Crystal record: Eu2Os2PtGa10 (P4/mbm)

The starting structure is that of Tm2Os3Ga10 (P4/mbm), with Tm replaced by Eu, and the Os on one of its sites replaced by Pt.

VASP relaxed the atoms and the lattice in PBE+U, with PBE PAW potentials (Ga_d, Eu, Os, Pt), a 520 eV cutoff, Gaussian smearing of 0.1 eV, U = 6 eV on Eu f and 3×3×4 k-points along the computed cell's own vectors. The spins are collinear and spin–orbit coupling is left out, so no moment has an orbital part. An atom's moment is the part within a sphere round it, so the atoms' moments needn't add up to the cell's. In a test, a search of spin orders like the one below ended with antiparallel spins for three in four known antiferromagnets, and with parallel ones for seven in eight ferromagnets.

Computing times, on virtual CPUs of a shared server
Method | k-points | Work | Runs | Total CPU time
PBE+U (VASP) | 3×3×4 | 1 cell of 30 atoms, relaxed | 7 | 60 h
A total includes any relaxation, mostly from another method's geometry, and further runs for band edges, spin states, other properties or references, whose cells and meshes can differ.

The PBE+U formation energy is against the pure elements, each relaxed by the same method, and has no fitted corrections. In a test on known compounds, such values lay typically 0.05 eV per atom from measured enthalpies, and over 0.18 in one case of ten. It doesn't show whether the crystal is stable against other compounds.

The crystal is tetragonal (P4/mbm). Its 30-atom cell in POSCAR format:
Eu2Os2PtGa10
1.0
8.9547 0 0
0 8.9547 0
0 0 6.7373
Ga Eu Os Pt
20 4 4 2
Direct
0.5 0 0.299
0.5 0 0.701
0.2916 0.5615 0.6991
0 0.5 0.299
0 0.5 0.701
0.0615 0.7916 0.6991
0.2084 0.0615 0.3009
0.0615 0.7916 0.3009
0.7084 0.4385 0.6991
0.2084 0.0615 0.6991
0.9385 0.2084 0.6991
0.7084 0.4385 0.3009
0.5615 0.7084 0.3009
0.9385 0.2084 0.3009
0.5615 0.7084 0.6991
0.7916 0.9385 0.3009
0.4385 0.2916 0.6991
0.7916 0.9385 0.6991
0.4385 0.2916 0.3009
0.2916 0.5615 0.3009
0.1821 0.3179 0
0.6821 0.1821 0
0.8179 0.6821 0
0.3179 0.8179 0
0.1805 0.3195 0.5
0.3195 0.8195 0.5
0.8195 0.6805 0.5
0.6805 0.1805 0.5
0 0 0
0.5 0.5 0

Spin moments in μB, in the same order of atoms:
PBE+U: 0.00 0.00 0.00 0.00 0.00 0.00 0.00 0.00 0.00 0.00 0.00 0.00 0.00 0.00 0.00 0.00 0.00 0.00 0.00 0.00 6.68 −6.68 6.68 −6.68 0.00 0.00 0.00 0.00 0.00 0.00

Property | Method and value
Net spin moment of the 30-atom cell | PBE+U gives 0.00 μB
Formation energy | PBE+U gives −0.386 eV/atom
Volume | PBE+U gives 18.01 Å³ per atom

In PBE+U the state given has antiparallel spins that cancel, and no gap or one of under 0.1 eV. Its spins started with sizes of 7 μB on Eu. The crystal was first relaxed from a start with parallel spins, and two other patterns of signs were then tried at that geometry. The lower lay 5 meV per atom of Eu below the first state, so it was relaxed in its turn and is the one given. The first had parallel spins, with a net moment of 27.94 μB for this cell. So small a difference leaves the true order open. The relaxation kept the symmetry of the atoms and their starting spins. Any distortions of under 0.02 Å were then averaged out.